Crystal record: Pd5CoSi2Ge (Amm2)

The starting structure is that of Pd2Si (P-62m), with 1/3 of the Si replaced by Ge and 1/6 of the Pd replaced by Co in one ordered arrangement.

We optimised the atoms and lattice with plane-wave PBEsol in VASP, keeping the symmetry. For comparison we relaxed it with the machine-learned potential PET-OMat-S.

Computing times, on virtual CPUs of a shared server
Method | k-points | One run
PBEsol (VASP) | 9×6×6 | 4.9 min on 1 CPU
MS2 (VASP) | 9×6×6 | 5.5 min on 6 CPUs
PET-OMat-S | n/a | under 1 s on 1 CPU
One run is the wall time to compute the 9-atom cell from scratch, at fixed geometry with those k-points, plus any analysis of its bands, orbitals and charges, which differs between methods.

The density of states is a broadened average over interpolated bands, and can be 20% or more from the value at the Fermi level itself. The properties listed below are for a state with no moment on Co. The k-mesh alone can make changes of about 3% in the density of states, so its trend here is hardly resolved.

The crystal is orthorhombic (Amm2). Its primitive cell in POSCAR format:
Pd5CoSi2Ge
1.0
3.5804 0 0
0 -3.1007 5.5555
0 -3.1007 -5.5555
Si Co Ge Pd
2 1 1 5
Direct
0 0.6734 0.3536
0 0.3536 0.6734
0 0.7376 0.7376
0.5 0.9829 0.9829
0 0.0013 0.2693
0 0.2693 0.0013
0.5 0.9815 0.5904
0.5 0.41 0.41
0.5 0.5904 0.9815

Method | Formation energy (eV/atom) | Volume per atom (Å³) | Bulk modulus (GPa) | Density of states at E_F (states/eV per atom)
PBEsol | −0.600 | 13.71 | n/a | 0.45
PET-OMat-S | −0.554 | 14.28 | 159 | n/a

It has no band gap in PBEsol, and the states at the Fermi level are mainly Co d and Pd d.

At 0 K, PET-OMat-S finds no imaginary vibration in a supercell of 72 atoms.